Tetragonal CaMnSb2 from first principles

CaMnSb2 was modelled from BaMnSb2 (I4/mmm) by replacing Ba by Ca.

Method
Structure relaxed by PBE in the program VASP. Also run on that structure: LDA (Quantum ESPRESSO). Relaxed separately: the machine-learned potential PET-OMat-S.

Computing times, on virtual CPUs of a shared server
Method | k-points | One run
PBE (VASP) | 9×9×9 | not given
LDA (Quantum ESPRESSO) | 9×9×9 | 4.4 min on 12 CPUs
PET-OMat-S | n/a | under 1 s on 1 CPU
One run is the wall time to compute the 8-atom cell from scratch, at fixed geometry with those k-points, plus any analysis of its bands, orbitals and charges, which differs between methods.

The density of states is a broadened average over interpolated bands, and can be 20% or more from the value at the Fermi level itself. The formation energy's elemental references include antiferromagnetic fcc Mn. Bulk CaMnSb2 was computed with parallel spins. At its relaxed geometry under PBE, one antiparallel start ends about 255 meV per magnetic atom lower, so the moment, gap and stability given are not the ground state's.

Properties
Property | Method and value
Formation energy (eV/atom) | PBE gives −0.404, PET-OMat-S gives −0.382
Spin moment per atom (μB) | PBE gives 0.87, LDA gives 0.83
Volume per atom (Å³) | PBE gives 25.23, PET-OMat-S gives 25.12
Bulk modulus (GPa) | PET-OMat-S gives 33
Density of states at E_F (states/eV per atom) | PBE gives 0.63, LDA gives 0.71
Highest phonon at Γ (cm⁻¹) | PET-OMat-S gives 206

It has no band gap in PBE, and the states at the Fermi level are mainly Mn d and Sb p.

Experiment
A sample of this composition has been made, with a cell that fits Pnma (quoted by Qiu et al., 2018).

Stability
At 0 K, local-orbital PBE in the program SIESTA finds it unstable in this magnetic order.

Structure
The crystal is tetragonal (I4/mmm). Its primitive cell in POSCAR format:
CaMnSb2
1.0
-3.0993 0 3.0993
-3.0993 0 -3.0993
0 -10.5052 3.0993
Mn Sb Ca
2 4 2
Direct
0.25 0.25 0.5
0.75 0.75 0.5
0.6754 0.3246 0.6492
0.3246 0.6754 0.3508
0 0.5 0
0.5 0 0
0.8808 0.1192 0.2384
0.1192 0.8808 0.7616